Relaxed structures: Mo2GaC

One point defect at a time was put into Mo2GaC: Ga vacancy; Mo-on-Ga antisite. The perfect cell has 32 atoms. Its lattice was held, and the atoms relaxed.

A neutral Ga vacancy in Mo2GaC (P63/mmc), 32-atom cell, relaxed in r2SCAN (VASP):
{"group": "P-6m2", "cell": {"a": 6.127, "c": 13.07}, "sites": [["C", "2i", "2/3", "1/3", 0.2466], ["C", "6n", 0.1669, 0.3337, 0.2483], ["Ga", "1d", "1/3", "2/3", 0.5], ["Ga", "3j", 0.5011, 0.0022, 0], ["Ga", "3k", 0.3335, 0.1667, 0.5], ["Mo", "2g", 0, 0, 0.3374], ["Mo", "2h", "1/3", "2/3", 0.1593], ["Mo", "6n", 0.0001, 0.5, 0.3389], ["Mo", "6n", 0.3362, 0.1681, 0.1605]]}

A neutral Ga vacancy in Mo2GaC (P63/mmc), 32-atom cell, relaxed in PBEsol (GPAW):
{"group": "P-6m2", "cell": {"a": 6.061, "c": 13.081}, "sites": [["C", "2i", "2/3", "1/3", 0.2469], ["C", "6n", 0.1667, 0.3334, 0.2483], ["Ga", "1d", "1/3", "2/3", 0.5], ["Ga", "3j", 0.0002, 0.5001, 0], ["Ga", "3k", 0.3331, 0.1666, 0.5], ["Mo", "2g", 0, 0, 0.3371], ["Mo", "2h", "1/3", "2/3", 0.16], ["Mo", "6n", 0.336, 0.168, 0.1603], ["Mo", "6n", 0.5, 0, 0.3387]]}

A neutral Mo-on-Ga antisite in Mo2GaC (P63/mmc), 32-atom cell, relaxed in r2SCAN (VASP):
{"group": "P-6m2", "cell": {"a": 6.127, "c": 13.07}, "sites": [["C", "2i", "2/3", "1/3", 0.2511], ["C", "6n", 0.1687, 0.3374, 0.2516], ["Ga", "1d", "1/3", "2/3", 0.5], ["Ga", "3j", 0.5036, 0.0072, 0], ["Ga", "3k", 0.3321, 0.1661, 0.5], ["Mo", "1a", 0, 0, 0], ["Mo", "2g", 0, 0, 0.3395], ["Mo", "2h", "1/3", "2/3", 0.1605], ["Mo", "6n", 0.3298, 0.1649, 0.1638], ["Mo", "6n", 0.501, 0.002, 0.3404]]}

A neutral Mo-on-Ga antisite in Mo2GaC (P63/mmc), 32-atom cell, relaxed in PBEsol (GPAW):
{"group": "P-6m2", "cell": {"a": 6.061, "c": 13.081}, "sites": [["C", "2i", "2/3", "1/3", 0.2506], ["C", "6n", 0.1684, 0.3369, 0.2512], ["Ga", "1d", "1/3", "2/3", 0.5], ["Ga", "3j", 0.5027, 0.0054, 0], ["Ga", "3k", 0.332, 0.166, 0.5], ["Mo", "1a", 0, 0, 0], ["Mo", "2g", 0, 0, 0.3389], ["Mo", "2h", "1/3", "2/3", 0.1609], ["Mo", "6n", 0.3306, 0.1653, 0.1632], ["Mo", "6n", 0.501, 0.002, 0.34]]}
